Relaxed structures: Mn4GaAl5

Films of Mn4GaAl5 were cut with (010) or (100) faces. Each has the bulk's composition, and bare surfaces. Indices refer to the conventional cell of the ordered crystal (C2/m). The in-plane lattice was held at the bulk's, and all atoms relaxed.

Mn4GaAl5 (C2/m), spin-polarized, relaxed in r2SCAN+rVV10:
{"group": "C2/m", "cell": {"a": 13.537, "b": 4.013, "c": 6.212, "beta": 117.3}, "sites": [["Al", "2c", 0, 0, 0.5], ["Al", "4i", 0.1684, 0.5, 0.6343], ["Al", "4i", 0.1724, 0.5, 0.2116], ["Ga", "2a", 0, 0, 0], ["Mn", "4i", 0.0165, 0.5, 0.7708], ["Mn", "4i", 0.1741, 0, 0.9245]]}

The (010) surface of Mn4GaAl5 (C2/m), 7.9 Å film, spin-polarized, relaxed in r2SCAN:
40
Lattice="12.0658 0.0138 0 -0.0088 6.2221 0 0 0 18.8935" pbc="T T F"
Mn 0.17 1.508 6.206
Mn 11.887 4.728 6.206
Al 6.033 0.007 6.419
Ga 6.028 3.118 6.386
Al 9.937 0.253 6.457
Mn 4.007 1.597 6.48
Al 10.014 2.918 6.454
Al 2.043 3.317 6.454
Mn 8.049 4.639 6.48
Al 2.12 5.983 6.457
Ga 0 0 8.334
Al -0.004 3.111 8.34
Al 8.051 0.222 8.445
Al 4.006 6.014 8.445
Mn 2.098 1.553 8.456
Mn 5.853 1.605 8.515
Al 8.129 2.849 8.452
Al 3.928 3.387 8.452
Mn 6.204 4.631 8.515
Mn 9.959 4.683 8.456
Al 9.966 0.283 10.442
Mn 0.175 1.513 10.379
Mn 3.931 1.565 10.438
Al 10.044 2.91 10.449
Al 2.013 3.326 10.449
Mn 8.126 4.671 10.438
Mn 11.881 4.723 10.379
Al 2.091 5.953 10.442
Al 6.033 0.007 10.553
Ga 6.028 3.118 10.56
Al 8.08 0.213 12.44
Mn 2.021 1.521 12.413
Al 8.157 2.878 12.436
Al 3.9 3.357 12.436
Mn 10.036 4.715 12.413
Al 3.977 6.023 12.44
Ga 0 0 12.508
Al -0.004 3.111 12.474
Mn 5.858 1.61 12.687
Mn 6.198 4.626 12.687

The (010) surface of Mn4GaAl5 (C2/m), 7.9 Å film, spin-polarized, relaxed in PBEsol:
40
Lattice="11.8044 -0.0004 0 -0.0158 6.0991 0 0 0 18.8935" pbc="T T F"
Al 5.902 0 6.439
Mn 0.146 1.491 6.417
Ga 5.894 3.049 6.422
Mn 11.642 4.608 6.417
Al 9.749 0.186 6.457
Al 9.798 2.875 6.469
Al 1.991 3.223 6.469
Al 2.039 5.912 6.457
Mn 3.902 1.551 6.616
Mn 7.887 4.547 6.616
Ga 0 0 8.425
Al -0.008 3.05 8.421
Al 7.868 0.218 8.456
Mn 2.066 1.52 8.485
Mn 5.669 1.543 8.497
Al 7.903 2.799 8.467
Al 3.886 3.299 8.467
Mn 6.12 4.556 8.497
Mn 9.723 4.579 8.485
Al 3.92 5.88 8.456
Al 9.796 0.25 10.426
Mn 0.226 1.506 10.397
Mn 3.829 1.529 10.409
Al 9.83 2.831 10.437
Al 1.958 3.268 10.437
Mn 7.96 4.569 10.409
Mn 11.563 4.592 10.397
Al 1.993 5.849 10.426
Al 5.902 0 10.472
Ga 5.894 3.049 10.468
Mn 1.993 1.498 12.277
Mn 9.796 4.601 12.277
Al 7.901 0.174 12.425
Al 7.949 2.863 12.436
Al 3.839 3.236 12.436
Al 3.888 5.925 12.425
Ga 0 0 12.472
Mn 5.748 1.558 12.477
Al -0.008 3.05 12.455
Mn 6.041 4.54 12.477

The (010) surface of Mn4GaAl5 (C2/m), 7.9 Å film, spin-polarized, relaxed in r2SCAN+rVV10:
40
Lattice="12.0305 0.0132 0 -0.0091 6.2126 0 0 0 18.8935" pbc="T T F"
Mn 0.171 1.502 6.223
Mn 11.85 4.724 6.223
Al 6.015 0.007 6.42
Ga 6.011 3.113 6.392
Al 9.903 0.252 6.463
Mn 3.996 1.596 6.495
Al 9.984 2.915 6.46
Al 2.038 3.311 6.46
Mn 8.026 4.63 6.495
Al 2.119 5.973 6.463
Ga 0 0 8.343
Al -0.005 3.106 8.347
Al 8.025 0.222 8.449
Al 3.996 6.004 8.449
Mn 2.093 1.549 8.461
Mn 5.832 1.602 8.515
Al 8.103 2.843 8.457
Al 3.918 3.383 8.457
Mn 6.189 4.624 8.515
Mn 9.928 4.677 8.461
Al 9.938 0.283 10.437
Mn 0.178 1.511 10.378
Mn 3.918 1.564 10.433
Al 10.016 2.904 10.444
Al 2.005 3.322 10.444
Mn 8.104 4.662 10.433
Mn 11.843 4.715 10.378
Al 2.084 5.943 10.437
Al 6.015 0.007 10.546
Ga 6.011 3.113 10.551
Al 8.058 0.212 12.434
Mn 2.015 1.517 12.399
Al 8.138 2.874 12.431
Al 3.883 3.352 12.431
Mn 10.006 4.709 12.399
Al 3.964 6.014 12.434
Ga 0 0 12.502
Al -0.005 3.106 12.473
Mn 5.84 1.611 12.67
Mn 6.182 4.615 12.67

The (100) surface of Mn4GaAl5 (C2/m), 11.8 Å film, spin-polarized, relaxed in r2SCAN+rVV10:
20
Lattice="4.0122 0 0 0 6.2126 0 0 0 23.0399" pbc="T T F"
Mn 2.006 1.535 6.287
Al 0 3.376 6.411
Al 0 5.923 6.463
Mn 0 1.558 8.28
Ga 2.006 3.15 8.424
Al 2.006 6.114 8.437
Mn 0 4.6 8.799
Al 0 0.193 10.53
Al 0 2.826 10.591
Mn 2.006 4.632 10.626
Al 2.006 0.234 12.448
Mn 0 4.64 12.414
Al 2.006 2.867 12.51
Mn 2.006 4.673 14.241
Al 0 3.159 14.603
Ga 0 6.123 14.616
Mn 2.006 1.502 14.76
Al 2.006 3.349 16.577
Al 2.006 5.896 16.629
Mn 0 1.525 16.753
